Relaxed structures: Ag2CdPbS2Se2

In Ag2CdPbS2Se2, every Ag atom was replaced by Na or Au. Each began in the structure of Ag2CdPbS2Se2, and the atoms and the lattice relaxed within its symmetry.

Ag2CdPbS2Se2 (Fmm2), relaxed in optB88-vdW (VASP):
{"group": "Fmm2", "cell": {"a": 8.391, "b": 8.644, "c": 12.172}, "sites": [["Ag", "8b", 0.25, 0.25, 0.0016], ["Cd", "4a", 0, 0, 0.2302], ["Pb", "4a", 0, 0, 0.7391], ["S", "8d", 0.2491, 0, 0.6078], ["Se", "8c", 0, 0.2429, 0.3682]]}

Ag2CdPbS2Se2 (Fmm2), relaxed in HISS (our DFT code):
{"group": "Fmm2", "cell": {"a": 8.259, "b": 8.459, "c": 12.266}, "sites": [["Ag", "8b", 0.25, 0.25, 0.0001], ["Cd", "4a", 0, 0, 0.2304], ["Pb", "4a", 0, 0, 0.739], ["S", "8d", 0.2422, 0, 0.6155], ["Se", "8c", 0, 0.2495, 0.362]]}

Ag2CdPbS2Se2 (Fmm2), relaxed in AM05 (SIESTA):
{"group": "Fmm2", "cell": {"a": 8.29, "b": 8.549, "c": 12.006}, "sites": [["Ag", "8b", 0.25, 0.25, 0.0026], ["Cd", "4a", 0, 0, 0.2293], ["Pb", "4a", 0, 0, 0.7387], ["S", "8d", 0.2482, 0, 0.1064], ["Se", "8c", 0, 0.2399, 0.3693]]}

Na2CdPbS2Se2 (Fmm2), relaxed in PBEsol (our DFT code):
{"group": "Fmm2", "cell": {"a": 8.176, "b": 8.415, "c": 13.54}, "sites": [["Cd", "4a", 0, 0, 0.2315], ["Na", "8b", 0.25, 0.25, 0.4986], ["Pb", "4a", 0, 0, 0.7397], ["S", "8d", 0.2444, 0, 0.6256], ["Se", "8c", 0, 0.2465, 0.3524]]}

Na2CdPbS2Se2 (Fmm2), relaxed in HSE06 (our DFT code):
{"group": "Fmm2", "cell": {"a": 8.269, "b": 8.499, "c": 13.509}, "sites": [["Cd", "4a", 0, 0, 0.2324], ["Na", "8b", 0.25, 0.25, 0.4986], ["Pb", "4a", 0, 0, 0.7389], ["S", "8d", 0.242, 0, 0.6262], ["Se", "8c", 0, 0.2494, 0.8518]]}

Na2CdPbS2Se2 (Fmm2), relaxed in AM05 (SIESTA):
{"group": "Fmm2", "cell": {"a": 8.235, "b": 8.507, "c": 13.519}, "sites": [["Cd", "4a", 0, 0, 0.2313], ["Na", "8b", 0.25, 0.25, 0.4988], ["Pb", "4a", 0, 0, 0.7397], ["S", "8d", 0.2463, 0, 0.6245], ["Se", "8c", 0, 0.2452, 0.3534]]}

Au2CdPbS2Se2 (Fmm2), unstable to distortion according to a learned potential, relaxed in PBEsol (our DFT code):
{"group": "Fmm2", "cell": {"a": 8.497, "b": 8.601, "c": 11.425}, "sites": [["Au", "8b", 0.25, 0.25, 0.006], ["Cd", "4a", 0, 0, 0.2332], ["Pb", "4a", 0, 0, 0.7325], ["S", "8d", 0.2396, 0, 0.0983], ["Se", "8c", 0, 0.2413, 0.3751]]}

Au2CdPbS2Se2 (Fmm2), unstable to distortion according to a learned potential, relaxed in HISS (our DFT code):
{"group": "Fmm2", "cell": {"a": 8.26, "b": 8.588, "c": 11.795}, "sites": [["Au", "8b", 0.25, 0.25, 0.0118], ["Cd", "4a", 0, 0, 0.2295], ["Pb", "4a", 0, 0, 0.7367], ["S", "8d", 0.2446, 0, 0.6046], ["Se", "8c", 0, 0.2495, 0.3627]]}

Au2CdPbS2Se2 (Fmm2), unstable to distortion according to a learned potential, relaxed in HSE06 (our DFT code):
{"group": "Fmm2", "cell": {"a": 8.339, "b": 8.631, "c": 11.831}, "sites": [["Au", "8b", 0.25, 0.25, 0.011], ["Cd", "4a", 0, 0, 0.2305], ["Pb", "4a", 0, 0, 0.736], ["S", "8d", 0.2469, 0, 0.6032], ["Se", "8c", 0, 0.2486, 0.3648]]}

Au2CdPbS2Se2 (Fmm2), unstable to distortion according to a learned potential, relaxed in AM05 (SIESTA):
{"group": "Fmm2", "cell": {"a": 8.647, "b": 8.697, "c": 11.314}, "sites": [["Au", "8b", 0.25, 0.25, 0.0076], ["Cd", "4a", 0, 0, 0.2299], ["Pb", "4a", 0, 0, 0.7325], ["S", "8d", 0.2384, 0, 0.0981], ["Se", "8c", 0, 0.2385, 0.3754]]}

Au2CdPbS2Se2 (Fmm2), held on the lattice of Ag2CdPbS2Se2, relaxed in r2SCAN (our DFT code):
{"group": "Fmm2", "cell": {"a": 8.318, "b": 8.535, "c": 12.172}, "sites": [["Au", "8b", 0.25, 0.25, 0.008], ["Cd", "4a", 0, 0, 0.2333], ["Pb", "4a", 0, 0, 0.7338], ["S", "8d", 0.2439, 0, 0.1011], ["Se", "8c", 0, 0.2442, 0.3696]]}

Au2CdPbS2Se2 (Fmm2), held on the lattice of Ag2CdPbS2Se2, relaxed in PBEsol (our DFT code):
{"group": "Fmm2", "cell": {"a": 8.269, "b": 8.483, "c": 11.927}, "sites": [["Au", "8b", 0.25, 0.25, 0.0056], ["Cd", "4a", 0, 0, 0.2338], ["Pb", "4a", 0, 0, 0.7335], ["S", "8d", 0.2404, 0, 0.0998], ["Se", "8c", 0, 0.2415, 0.3733]]}

Au2CdPbS2Se2 (Fmm2), held on the lattice of Ag2CdPbS2Se2, relaxed in HSE06 (our DFT code):
{"group": "Fmm2", "cell": {"a": 8.321, "b": 8.516, "c": 12.271}, "sites": [["Au", "8b", 0.25, 0.25, 0.0076], ["Cd", "4a", 0, 0, 0.2304], ["Pb", "4a", 0, 0, 0.7364], ["S", "8d", 0.2461, 0, 0.606], ["Se", "8c", 0, 0.2483, 0.3652]]}

Au2CdPbS2Se2 (Fmm2), held on the lattice of Ag2CdPbS2Se2, relaxed in AM05 (SIESTA):
{"group": "Fmm2", "cell": {"a": 8.291, "b": 8.549, "c": 12.004}, "sites": [["Au", "8b", 0.25, 0.25, 0.0081], ["Cd", "4a", 0, 0, 0.2308], ["Pb", "4a", 0, 0, 0.7345], ["S", "8d", 0.2401, 0, 0.0996], ["Se", "8c", 0, 0.2383, 0.3719]]}
